Computed properties of Sb2B2P3As (P3m1)

This crystal was built from Al2B2P3As (P3m1; itself made from BP by substitution) by replacing Al by Sb.

Method
r2SCAN: meta-GGA DFT (our DFT code), gave the structure
HSE06: hybrid DFT (our DFT code), relaxed for itself

Computing times, on virtual CPUs of a shared AMD EPYC server
Method | k-points | One run
r2SCAN (our DFT code) | 12×12×3 | 62 s on 1 CPU
r2SCAN (VASP) | 12×12×3 | not given
rSCAN (GPAW) | 12×12×3 | not given
OFR2 (VASP) | 12×12×3 | not given
HSE06 (our DFT code) | 10×10×3 | 1.7 min on 4 CPUs
RPA@r2SCAN (VASP) | n/a | not given
One run is the wall time to compute the 8-atom cell from scratch, at fixed geometry with those k-points, plus any analysis of its bands, orbitals and charges, which differs between methods. The RPA's time for a cell covers about twenty starts of its program, on the primitive cell and several k-meshes, which count as one run.

An atom moved by 1.3 Å as the cell relaxed, so its bonds may not be those that it was built with. The cell's proportions changed by 52% as it relaxed. A machine-learned potential finds that this structure, once disturbed, distorts and gains at least 137 meV per atom. The formation energy's elemental references include orthorhombic P. HSE06 tends to make a metal's bands too wide and its moments too large, so a GGA is often nearer to measurement. The density of states is a broadened average over interpolated bands, and can be 20% or more from the value at the Fermi level itself.

Structure
{"space_group": "P3m1 (No. 156)", "abc_angstrom": [3.174, 3.174, 17.032], "angles": [90, 90, 120], "sites": [["B", "1c", 0.6667, 0.3333, 0.7005], ["B", "1b", 0.3333, 0.6667, 0.5434], ["Sb", "1c", 0.6667, 0.3333, 0.3544], ["Sb", "1b", 0.3333, 0.6667, 0.0088], ["P", "1c", 0.6667, 0.3333, 0.5056], ["P", "1c", 0.6667, 0.3333, 0.8143], ["P", "1b", 0.3333, 0.6667, 0.6608], ["As", "1b", 0.3333, 0.6667, 0.1623]]}

Stability
At 0 K, PBEsol in our DFT code finds no imaginary vibration at the zone centre, though the machine-learned potential PET-MAD-S 1.6 finds it unstable, with imaginary vibration in a supercell of 32 atoms (down to 282i cm⁻¹). In r2SCAN it is unstable against its elements. The RPA's numerical error is about 5 meV per atom in a crystal with a clear gap and 15 in one without, or at times three times that, so it doesn't resolve smaller differences. In RPA@r2SCAN (VASP), at the r2SCAN geometry, this crystal's formation energy from the elements is 0.024 eV/atom.

Properties
Method | Formation energy (eV/atom) | Volume per atom (Å³) | Bulk modulus (GPa) | Density of states at E_F (states/eV per atom)
r2SCAN | 0.046 | 18.57 | n/a | 0.22
HSE06 | 0.049 | 18.06 | 60 | 0.20

It has no band gap in r2SCAN, and the states at the Fermi level are mainly Sb p and P p. It has none in HSE06 either.